Relaxed structures: La2PtGa

One point defect at a time was put into La2PtGa: Ga vacancy; N interstitial. The perfect cell has 32 atoms. Its lattice was held, and the atoms relaxed.

La2PtGa (P21/m), relaxed in r2SCAN+D3(BJ):
{"group": "P2_1/m", "cell": {"a": 6.09, "b": 4.386, "c": 8.425, "beta": 110.73}, "sites": [["Ga", "2e", 0.3681, 0.25, 0.7068], ["La", "2e", 0.184, 0.75, 0.4115], ["La", "2e", 0.2816, 0.25, 0.0568], ["Pt", "2e", 0.139, 0.75, 0.7915]]}

A neutral Ga vacancy in La2PtGa (P21/m), 32-atom cell, relaxed in r2SCAN:
31
Lattice="0 -8.8006 0 3.1358 -4.4003 7.9184 -9.1547 0 8.0224" pbc="T T T"
Pt -1.428 -7.693 1.661
Pt -1.428 -3.308 1.661
La -0.142 -9.901 3.287
La -0.188 -5.5 3.299
La -2.933 -7.701 4.721
La -2.933 -3.299 4.721
Ga 0.145 -7.674 5.609
Ga 0.145 -3.327 5.609
Ga -6.034 -7.708 5.663
Ga -6.034 -3.292 5.663
Pt -1.535 -9.901 6.281
Pt -1.605 -5.5 6.322
La -4.58 -9.901 7.503
La 1.606 -9.901 7.497
La 1.599 -5.5 7.495
La -4.607 -5.5 7.597
La -7.564 -7.722 8.448
La -1.416 -7.699 8.382
La -7.564 -3.279 8.448
La -1.416 -3.302 8.382
Pt -4.437 -7.791 9.613
Pt -4.437 -3.21 9.613
Ga -6.142 -9.901 10.325
Ga 0.009 -9.901 10.278
Ga -0.042 -5.5 10.284
La -3.201 -5.5 11.197
La -3.094 -9.901 11.277
La -5.899 -7.721 12.664
La -5.899 -3.28 12.664
Pt -4.548 -9.901 14.3
Pt -4.559 -5.5 14.258

A neutral Ga vacancy in La2PtGa (P21/m), 32-atom cell, relaxed in PBEsol:
31
Lattice="0 -8.6493 0 3.2029 -4.3246 7.8723 -8.8693 0 7.7852" pbc="T T T"
Pt -1.396 -7.559 1.625
Pt -1.396 -3.253 1.625
La -0.081 -9.73 3.25
La -0.095 -5.406 3.252
La -2.834 -7.56 4.633
La -2.834 -3.252 4.633
Ga -5.859 -7.578 5.502
Ga 0.216 -7.54 5.54
Ga 0.216 -3.271 5.54
Ga -5.859 -3.234 5.502
Pt -1.391 -9.73 6.177
Pt -1.458 -5.406 6.227
La -4.364 -9.73 7.318
La 1.727 -9.73 7.385
La -4.405 -5.406 7.443
La 1.713 -5.406 7.4
La -7.311 -7.582 8.259
La -1.262 -7.572 8.297
La -7.311 -3.229 8.259
La -1.262 -3.24 8.297
Pt -4.219 -7.649 9.436
Pt -4.219 -3.163 9.436
Ga -5.879 -9.73 10.108
Ga 0.192 -9.73 10.161
Ga 0.135 -5.406 10.172
La -2.953 -5.406 11.011
La -2.856 -9.73 11.098
La -5.624 -7.572 12.383
La -5.624 -3.239 12.383
Pt -4.24 -9.73 14.046
Pt -4.254 -5.406 14.015

A neutral N interstitial in La2PtGa (P21/m), 32-atom cell, relaxed in r2SCAN:
33
Lattice="0 -8.8006 0 3.1358 -4.4003 7.9184 -9.1547 0 8.0224" pbc="T T T"
Pt -1.494 -7.726 1.66
Pt -1.494 -3.275 1.66
La -0.158 -9.901 3.27
La -0.025 -5.5 3.438
La -2.912 -7.714 4.736
La -2.912 -3.287 4.736
Ga 0.071 -7.819 5.708
Ga -6.027 -7.719 5.692
Ga -6.027 -3.282 5.692
Ga 0.071 -3.182 5.708
Pt -1.596 -9.901 6.38
Pt -1.576 -5.5 6.367
La 1.567 -5.5 7.414
La -4.586 -9.901 7.604
La 1.654 -9.901 7.553
La -4.592 -5.5 7.574
La -7.63 -7.725 8.466
La -1.465 -7.711 8.456
La -7.63 -3.276 8.466
La -1.465 -3.29 8.456
Pt -4.557 -7.691 9.719
Pt -4.557 -3.31 9.719
Ga -6.145 -5.5 10.182
Ga -0.002 -5.5 10.235
Ga 0.023 -9.901 10.31
Ga -6.208 -9.901 10.35
La -3.163 -9.901 11.307
La -3.079 -5.5 11.251
N -6.906 -5.5 12.002
La -5.987 -7.58 12.633
La -5.987 -3.421 12.633
Pt -4.424 -9.901 14.283
Pt -4.364 -5.5 14.306

A neutral N interstitial in La2PtGa (P21/m), 32-atom cell, relaxed in PBEsol:
33
Lattice="0 -8.6493 0 3.2029 -4.3246 7.8723 -8.8693 0 7.7852" pbc="T T T"
Pt -1.465 -7.591 1.594
Pt -1.465 -3.221 1.594
La -0.104 -9.73 3.228
La 0.028 -5.406 3.391
La -2.812 -7.577 4.619
La -2.812 -3.235 4.619
Ga -5.828 -7.563 5.542
Ga -5.828 -3.248 5.542
Ga 0.136 -7.675 5.617
Ga 0.136 -3.137 5.617
Pt -1.474 -9.73 6.266
Pt -1.421 -5.406 6.254
La 1.703 -5.406 7.25
La -4.377 -9.73 7.421
La 1.745 -9.73 7.425
La -4.367 -5.406 7.414
La -7.387 -7.583 8.292
La -7.387 -3.229 8.292
La -1.323 -7.581 8.352
La -1.323 -3.23 8.352
Pt -4.329 -7.559 9.542
Pt -4.329 -3.253 9.542
Ga -5.885 -5.406 10.023
Ga -5.931 -9.73 10.136
Ga 0.177 -5.406 10.077
Ga 0.203 -9.73 10.173
La -2.9 -9.73 11.112
La -2.828 -5.406 11.08
N -6.626 -5.406 11.888
La -5.678 -7.477 12.389
La -5.678 -3.335 12.389
Pt -4.141 -9.73 14.062
Pt -4.046 -5.406 14.069

A neutral N interstitial in La2PtGa (P21/m), 32-atom cell, relaxed in r2SCAN+D3(BJ):
33
Lattice="0 -8.7721 0 3.1417 -4.386 7.8668 -9.0391 0 7.9175" pbc="T T T"
Pt -1.487 -7.7 1.635
Pt -1.487 -3.266 1.635
La -0.141 -9.869 3.245
La -0.015 -5.483 3.414
La -2.878 -7.69 4.672
La -2.878 -3.275 4.672
Ga -5.943 -7.689 5.626
Ga -5.943 -3.276 5.626
Ga 0.094 -7.795 5.654
Ga 0.094 -3.17 5.654
Pt -1.549 -9.869 6.314
Pt -1.529 -5.483 6.3
La 1.603 -5.483 7.313
La -4.507 -9.869 7.515
La 1.681 -9.869 7.475
La -4.507 -5.483 7.488
La -7.535 -7.7 8.386
La -1.424 -7.686 8.389
La -7.535 -3.265 8.386
La -1.424 -3.279 8.389
Pt -4.479 -7.666 9.624
Pt -4.479 -3.299 9.624
Ga -6.057 -5.483 10.09
Ga 0.042 -5.483 10.132
Ga -6.111 -9.869 10.246
Ga 0.063 -9.869 10.217
La -3.07 -9.869 11.201
La -2.996 -5.483 11.154
N -6.794 -5.483 11.923
La -5.878 -7.572 12.503
La -5.878 -3.393 12.503
Pt -4.321 -9.869 14.152
Pt -4.254 -5.483 14.17
